Relaxed structures: LiBiTi2O6

One point defect at a time was put into LiBiTi2O6: O vacancy (next to 2 Li and 2 Ti); O vacancy (next to 2 Ti). The perfect cell has 30 atoms. Its lattice was held, and the atoms relaxed.

LiBiTi2O6 (Pm), relaxed in PBE (VASP):
{"group": "Pm", "cell": {"a": 3.72, "b": 7.588, "c": 4.876, "beta": 90.0}, "sites": [["Bi", "1b", 0.9998, 0.5, 0.1426], ["Li", "1a", 0, 0, 0.3619], ["O", "1a", 0.5, 0, 0.5245], ["O", "1b", 0.5, 0.5, 0.4283], ["O", "2c", 0.5002, 0.2928, 0.933], ["O", "2c", 0, 0.2559, 0.4462], ["Ti", "2c", 0.5, 0.2494, 0.5823]]}

A neutral O vacancy (next to 2 Li and 2 Ti) in LiBiTi2O6 (Pm), 30-atom cell, relaxed in PBE (VASP):
29
Lattice="3.7196 0 4.8756 0 7.5878 0 -7.4391 0 4.8756" pbc="T T T"
Ti -1.83 1.891 2.056
Ti -1.83 5.696 2.056
O -1.895 0 2.35
O 0.037 1.864 2.728
O -3.719 1.995 2.657
O -3.719 5.593 2.657
O 0.037 5.724 2.728
O -1.796 3.794 2.804
O 1.854 3.794 2.786
Li -3.726 0 3.129
Li -0.107 0 3.248
Bi -3.731 3.794 4.13
Bi 0.031 3.794 4.205
O -5.643 2.127 5.132
O -5.643 5.461 5.132
O -1.88 2.195 5.174
O 1.915 2.235 5.221
O -1.88 5.393 5.174
O 1.915 5.353 5.221
Ti -5.581 1.893 6.865
Ti -1.888 1.885 6.888
Ti -5.581 5.695 6.865
Ti -1.888 5.703 6.888
O -1.802 0 7.206
O -3.766 1.826 7.524
O -3.766 5.761 7.524
O -1.938 3.794 7.624
Li -3.537 0 8.213
Bi -3.737 3.794 9.074

A neutral O vacancy (next to 2 Ti) in LiBiTi2O6 (Pm), 30-atom cell, relaxed in PBE (VASP):
29
Lattice="3.7196 0 4.8756 0 7.5878 0 -7.4391 0 4.8756" pbc="T T T"
Ti -1.876 1.896 2.081
Ti -1.876 5.702 2.081
O -1.806 0.005 2.424
O -3.733 1.911 2.71
O 0.036 2.02 2.675
O 0.036 5.578 2.675
O -3.733 5.687 2.71
O -1.881 3.799 2.788
Li -3.739 0.005 3.162
Li 0.003 0.005 3.188
Bi -3.89 3.799 4.211
Bi -0.103 3.799 4.204
O -5.457 2.244 5.223
O -1.787 2.203 5.202
O 1.82 2.153 5.232
O -5.457 5.354 5.223
O -1.787 5.395 5.202
O 1.82 5.445 5.232
Ti -5.571 1.856 6.906
Ti -1.856 1.903 6.919
Ti -5.571 5.742 6.906
Ti -1.856 5.695 6.919
O -5.617 0.005 7.206
O -1.901 0.005 7.235
O -3.758 1.937 7.562
O -1.865 3.799 7.621
O -3.758 5.661 7.562
Li -3.713 0.005 8.011
Bi -4.122 3.799 8.972
